Magnetic moments of Rb3MnO3 (P21/c)

The starting structure is Materials Project mp-553971.

Method
VASP relaxed the atoms and the lattice in PBE+U, with PBE PAW potentials (O, Mn_pv, Rb_sv), a 520 eV cutoff, Gaussian smearing of 0.05 eV, U = 3.9 eV on Mn d and 3×2×3 k-points along the computed cell's own vectors. r2SCAN was run once at that geometry, with no U, from the same starting spins. The spins are collinear and spin–orbit coupling is left out, so no moment has an orbital part. An atom's moment is the part within a sphere round it, so the atoms' moments needn't add up to the cell's. In a test, such moments on V to Ni lay typically 0.2 to 0.4 μB from measured ordered moments. In a test, a search of spin orders like the one below ended with antiparallel spins for three in four known antiferromagnets, and with parallel ones for seven in eight ferromagnets.

Computing times, on virtual CPUs of a shared Intel Xeon server
Method | k-points | Work | Runs | Total CPU time
PBE+U (VASP) | 3×2×3 | 1 cell of 28 atoms, relaxed | 7 | 4.9 h
r2SCAN (VASP) | 3×2×3 | 1 cell of 28 atoms, fixed geometry | 1 | 78 min
A total includes any relaxation, mostly from another method's geometry, and further runs for band edges, spin states, other properties or references, whose cells and meshes can differ.

The PBE+U formation energy is against the pure elements, each relaxed by the same method but with no U on Mn. It includes the fitted corrections of Wang et al. (2021) that the Materials Project uses: −0.687 eV for each O and −1.668 eV for each Mn. In a test on known compounds, such values lay typically 0.05 eV per atom from measured enthalpies, and over 0.18 in one case of ten. It doesn't show whether the crystal is stable against other compounds.

Structure
The crystal is monoclinic (P21/c). Its 28-atom cell in JSON:
{"lattice_angstrom": [[7.0342, 0.0, -0.0215], [0.0, 12.0473, 0.0], [-1.0733, 0.0, 7.1014]], "species": ["O", "O", "O", "O", "O", "O", "O", "O", "O", "O", "O", "O", "Mn", "Mn", "Mn", "Mn", "Rb", "Rb", "Rb", "Rb", "Rb", "Rb", "Rb", "Rb", "Rb", "Rb", "Rb", "Rb"], "fractional": [[0.7698, 0.6164, 0.802], [0.2302, 0.1164, 0.698], [0.2302, 0.3836, 0.198], [0.7698, 0.8836, 0.302], [0.3962, 0.07, 0.0946], [0.6038, 0.57, 0.4054], [0.3962, 0.43, 0.5946], [0.6038, 0.93, 0.9054], [0.8012, 0.3749, 0.7695], [0.1988, 0.6251, 0.2305], [0.1988, 0.8749, 0.7305], [0.8012, 0.1251, 0.2695], [0.343, 0.9963, 0.8451], [0.657, 0.4963, 0.6549], [0.657, 0.0037, 0.1549], [0.343, 0.5037, 0.3451], [0.5062, 0.7285, 0.0812], [0.4938, 0.2715, 0.9188], [0.5062, 0.7715, 0.5812], [0.4938, 0.2285, 0.4188], [0.0324, 0.2896, 0.5049], [0.0324, 0.2104, 0.0049], [0.9676, 0.7104, 0.4951], [0.9676, 0.7896, 0.9951], [0.8425, 0.0107, 0.6411], [0.8425, 0.4893, 0.1411], [0.1575, 0.5107, 0.8589], [0.1575, 0.9893, 0.3589]]}

Spin moments in μB, in the same order of atoms:
PBE+U: −0.01 −0.01 0.01 0.01 0.00 0.00 0.00 0.00 0.00 0.00 0.00 0.00 3.75 3.75 −3.75 −3.75 0.00 0.00 0.00 0.00 0.00 0.00 0.00 0.00 0.00 0.00 0.00 0.00
r2SCAN: 0.04 0.04 −0.04 −0.04 0.00 0.00 0.00 0.00 0.04 −0.04 0.04 −0.04 3.55 3.55 −3.55 −3.55 0.00 0.00 0.00 0.00 0.00 0.00 0.00 0.00 0.00 0.00 0.00 0.00

Results
Property | Method and value
Net spin moment of the 28-atom cell | PBE+U gives 0.00 μB, r2SCAN gives 0.00 μB
Formation energy | PBE+U gives −1.664 eV/atom
Volume | PBE+U gives 21.48 Å³ per atom

In PBE+U the state given has antiparallel spins that cancel, and a gap at the computed k-points. Its spins started with sizes of 5 μB on Mn. The crystal was first relaxed from a start with parallel spins, and two other patterns of signs were then tried at that geometry. The lower lay 21 meV per atom of Mn below the first state, so it was relaxed in its turn and is the one given. The first had parallel spins, with a net moment of 16.00 μB for this cell. An order that wasn't tried may lie lower. The relaxation kept the symmetry of the atoms and their starting spins. Any distortions of under 0.02 Å were then averaged out.